Relaxed structures: Rb2FeF5

One point defect at a time was put into Rb2FeF5: F vacancy (2-fold site); Fe vacancy. The perfect cell has 32 atoms. Its lattice was held, and the atoms relaxed.

Rb2FeF5 (P4/mmm), spin-polarized, not the ground state, relaxed in r2SCAN (VASP):
{"group": "P4/mmm", "cell": {"a": 6.182, "c": 3.964}, "sites": [["F", "1b", 0, 0, 0.5], ["F", "4j", 0.2189, 0.2189, 0], ["Fe", "1a", 0, 0, 0], ["Rb", "2e", 0, 0.5, 0.5]]}

Rb2FeF5 (P4/mmm), spin-polarized, not the ground state, relaxed in PBEsol (VASP):
{"group": "P4/mmm", "cell": {"a": 6.159, "c": 3.973}, "sites": [["F", "1b", 0, 0, 0.5], ["F", "4j", 0.2202, 0.2202, 0], ["Fe", "1a", 0, 0, 0], ["Rb", "2e", 0, 0.5, 0.5]]}

A neutral F vacancy (2-fold site) in Rb2FeF5 (P4/mmm), 32-atom cell, spin-polarized, not the ground state, relaxed in r2SCAN (VASP):
{"group": "I4mm", "cell": {"a": 8.743, "c": 15.857}, "sites": [["F", "2a", 0, 0, 0.3711], ["F", "2a", 0, 0, 0.6246], ["F", "2a", 0, 0, 0.8779], ["F", "8d", 0, 0.2161, 0.2345], ["F", "8d", 0, 0.2162, 0.0143], ["F", "8d", 0, 0.221, 0.4955], ["F", "8d", 0, 0.2211, 0.7537], ["Fe", "2a", 0, 0, 0.2502], ["Fe", "2a", 0, 0, 0.4985], ["Fe", "2a", 0, 0, 0.7508], ["Fe", "2a", 0, 0, 0.9988], ["Rb", "8c", 0.2416, 0.2416, 0.6246], ["Rb", "8c", 0.2499, 0.2499, 0.8746]]}

A neutral F vacancy (2-fold site) in Rb2FeF5 (P4/mmm), 32-atom cell, spin-polarized, not the ground state, relaxed in PBEsol (VASP):
{"group": "I4mm", "cell": {"a": 8.71, "c": 15.893}, "sites": [["F", "2a", 0, 0, 0.3703], ["F", "2a", 0, 0, 0.6246], ["F", "2a", 0, 0, 0.8788], ["F", "8d", 0, 0.2169, 0.2338], ["F", "8d", 0, 0.217, 0.0151], ["F", "8d", 0, 0.2222, 0.4949], ["F", "8d", 0, 0.2222, 0.7542], ["Fe", "2a", 0, 0, 0.2499], ["Fe", "2a", 0, 0, 0.4984], ["Fe", "2a", 0, 0, 0.7509], ["Fe", "2a", 0, 0, 0.9993], ["Rb", "8c", 0.2416, 0.2416, 0.6245], ["Rb", "8c", 0.2498, 0.2498, 0.8747]]}
